Relaxed structures: Zr4NS

The outermost plane of S on both faces of a (110) film of Zr4NS was replaced by O, Se or Te. The film has 18 atoms in its cell. They relaxed, at the in-plane lattice that an earlier step gave it.

A (110) film of Zr4NS, about 8 Å thick ({100} on the underlying tetragonal axes), relaxed in PBEsol:
18
Lattice="6.5801 0.0002 0 -2.9253 5.8941 0 0 0 20.9553" pbc="T T F"
Zr 3.022 2.064 6.958
Zr -1.487 5.483 7.072
S -1.238 3.011 7.244
N 3.357 0.085 7.784
Zr 5.27 0.803 8.544
Zr 0.777 3.958 8.651
Zr 3.867 3.735 9.437
Zr 2.291 1.008 9.673
S 0.091 0.146 10.478
N 1.918 3.093 10.478
Zr -0.116 2.501 11.282
Zr 1.626 5.125 11.518
Zr 3.199 2.456 12.304
Zr -1.624 5.078 12.412
N -1.417 3.045 13.172
S 3.248 0.23 13.711
Zr 5.572 1.106 13.883
Zr 0.505 3.625 13.997

A (110) film of Zr4NS, about 8 Å thick ({100} on the underlying tetragonal axes), relaxed in r2SCAN:
18
Lattice="6.5801 0.0002 0 -2.9253 5.8941 0 0 0 20.9553" pbc="T T F"
Zr 3.017 2.094 6.898
Zr -1.438 5.468 6.942
S -1.196 2.985 7.137
N 3.356 0.086 7.721
Zr 5.287 0.779 8.499
Zr 0.78 3.944 8.645
Zr 3.882 3.731 9.399
Zr 2.291 0.993 9.633
S 0.09 0.146 10.478
N 1.912 3.083 10.478
Zr -0.129 2.493 11.322
Zr 1.616 5.136 11.556
Zr 3.186 2.452 12.31
Zr -1.653 5.082 12.457
N -1.414 3.044 13.234
S 3.206 0.256 13.818
Zr 5.538 1.143 14.014
Zr 0.535 3.634 14.058

A (110) film of Zr4NS, about 8 Å thick ({100} on the underlying tetragonal axes), with O for the outermost S, relaxed in PBEsol:
18
Lattice="6.5801 0.0002 0 -2.9253 5.8941 0 0 0 20.038" pbc="T T F"
Zr 2.851 2.057 6.532
Zr -1.36 5.027 6.711
O 4.621 2.972 6.876
N 3.372 0.163 7.271
Zr 5.388 1.03 7.932
Zr 1.022 4.132 8.255
Zr 3.99 3.792 9.049
Zr 2.353 1.022 9.246
S 0.133 0.215 10.019
N 1.945 3.136 10.019
Zr -0.13 2.562 10.792
Zr 1.623 5.26 10.989
Zr 3.247 2.753 11.783
Zr -1.473 5.285 12.106
N -1.353 3.093 12.767
O 0.608 5.461 13.162
Zr 5.107 1.017 13.327
Zr 0.575 3.469 13.506

A (110) film of Zr4NS, about 8 Å thick ({100} on the underlying tetragonal axes), with O for the outermost S, relaxed in r2SCAN:
18
Lattice="6.5801 0.0002 0 -2.9253 5.8941 0 0 0 20.038" pbc="T T F"
Zr 2.817 2.072 6.467
Zr -1.325 4.983 6.619
O 4.616 2.936 6.779
N 3.37 0.18 7.202
Zr 5.409 1.032 7.88
Zr 1.015 4.129 8.251
Zr 4.033 3.796 9.014
Zr 2.36 1.02 9.212
S 0.135 0.218 10.019
N 1.952 3.149 10.019
Zr -0.135 2.568 10.826
Zr 1.607 5.3 11.024
Zr 3.247 2.745 11.787
Zr -1.48 5.304 12.158
N -1.338 3.099 12.836
O 0.577 5.44 13.259
Zr 5.053 1.029 13.419
Zr 0.603 3.445 13.571

A (110) film of Zr4NS, about 8 Å thick ({100} on the underlying tetragonal axes), with Se for the outermost S, relaxed in PBEsol:
18
Lattice="6.5801 0.0002 0 -2.9253 5.8941 0 0 0 20.038" pbc="T T F"
Zr 2.957 2.052 6.483
Se -1.13 2.947 6.521
Zr -1.518 5.546 6.611
N 3.321 0.102 7.342
Zr 5.231 0.797 8.124
Zr 0.782 3.983 8.222
Zr 3.856 3.741 8.927
Zr 2.286 1.02 9.228
S 0.087 0.141 10.019
N 1.925 3.105 10.019
Zr -0.103 2.501 10.81
Zr 1.636 5.117 11.111
Zr 3.22 2.472 11.816
Zr -1.612 5.04 11.914
N -1.385 3.02 12.696
Zr 5.643 1.106 13.427
Se 3.142 0.298 13.517
Zr 0.523 3.561 13.555

A (110) film of Zr4NS, about 8 Å thick ({100} on the underlying tetragonal axes), with Se for the outermost S, relaxed in r2SCAN:
18
Lattice="6.5801 0.0002 0 -2.9253 5.8941 0 0 0 20.038" pbc="T T F"
Zr 2.969 2.097 6.425
Se -1.039 2.889 6.359
Zr -1.448 5.514 6.469
N 3.332 0.1 7.261
Zr 5.261 0.764 8.072
Zr 0.795 3.957 8.214
Zr 3.88 3.731 8.902
Zr 2.296 0.989 9.184
S 0.088 0.142 10.019
N 1.912 3.083 10.019
Zr -0.135 2.496 10.854
Zr 1.617 5.134 11.136
Zr 3.191 2.472 11.824
Zr -1.655 5.052 11.966
N -1.391 3.029 12.777
Zr 5.583 1.154 13.569
Zr 0.559 3.592 13.613
Se 3.05 0.354 13.679

A (110) film of Zr4NS, about 8 Å thick ({100} on the underlying tetragonal axes), with Te for the outermost S, relaxed in PBEsol:
18
Lattice="6.5801 0.0002 0 -2.9253 5.8941 0 0 0 20.038" pbc="T T F"
Te 0.008 2.252 5.859
Zr 3.017 2.061 6.459
Zr -1.454 5.469 6.527
N 3.389 0.068 7.246
Zr 5.229 0.831 8.145
Zr 0.786 3.981 8.262
Zr 3.875 3.74 8.958
Zr 2.272 0.977 9.155
S 0.088 0.142 10.019
N 1.908 3.078 10.019
Zr -0.135 2.47 10.883
Zr 1.628 5.134 11.08
Zr 3.217 2.474 11.776
Zr -1.58 5.053 11.893
N -1.446 3.065 12.792
Zr 5.545 1.129 13.511
Zr 0.505 3.619 13.579
Te 2.013 1.008 14.179

A (110) film of Zr4NS, about 8 Å thick ({100} on the underlying tetragonal axes), with Te for the outermost S, relaxed in r2SCAN:
18
Lattice="6.5801 0.0002 0 -2.9253 5.8941 0 0 0 20.038" pbc="T T F"
Te -0.16 2.457 5.716
Zr 2.874 2.015 6.384
Zr -1.352 5.282 6.423
N 3.413 0.059 7.192
Zr 5.292 0.836 8.055
Zr 0.831 3.968 8.251
Zr 3.932 3.756 8.928
Zr 2.316 0.966 9.135
S 0.101 0.164 10.019
N 1.918 3.092 10.019
Zr -0.165 2.504 10.903
Zr 1.617 5.192 11.11
Zr 3.184 2.509 11.787
Zr -1.604 5.112 11.983
N -1.465 3.083 12.846
Zr 5.332 1.137 13.615
Zr 0.527 3.47 13.654
Te 2.272 0.949 14.322
